Relaxed structures: Mo2GaC

Biaxial strain was applied to Mo2GaC in the (0001) plane. Positive strain is tensile. Indices refer to the conventional cell of the ordered crystal (P63/mmc). The atoms and the rest of the lattice relaxed, so that the only stress is the imposed one.

Mo2GaC (P63/mmc), -0.75% biaxial strain in the (0001) plane, relaxed in PBEsol (VASP):
{"group": "P6_3/mmc", "cell": {"a": 3.013, "c": 13.18}, "sites": [["C", "2a", 0, 0, 0], ["Ga", "2d", "1/3", "2/3", 0.75], ["Mo", "4f", "1/3", "2/3", 0.0894]]}

Mo2GaC (P63/mmc), +0.75% biaxial strain in the (0001) plane, relaxed in PBEsol (VASP):
{"group": "P6_3/mmc", "cell": {"a": 3.058, "c": 12.957}, "sites": [["C", "2a", 0, 0, 0], ["Ga", "2d", "1/3", "2/3", 0.75], ["Mo", "4f", "1/3", "2/3", 0.0885]]}

Mo2GaC (P63/mmc), +1.5% biaxial strain in the (0001) plane, relaxed in PBEsol (VASP):
{"group": "P6_3/mmc", "cell": {"a": 3.081, "c": 12.848}, "sites": [["C", "2a", 0, 0, 0], ["Ga", "2d", "1/3", "2/3", 0.75], ["Mo", "4f", "1/3", "2/3", 0.0882]]}

Mo2GaC (P63/mmc), +1.5% biaxial strain in the (0001) plane, other dimensions held, relaxed in PBEsol (VASP):
{"group": "P6_3/mmc", "cell": {"a": 3.081, "c": 13.07}, "sites": [["C", "2a", 0, 0, 0], ["Ga", "2d", "1/3", "2/3", 0.75], ["Mo", "4f", "1/3", "2/3", 0.0874]]}
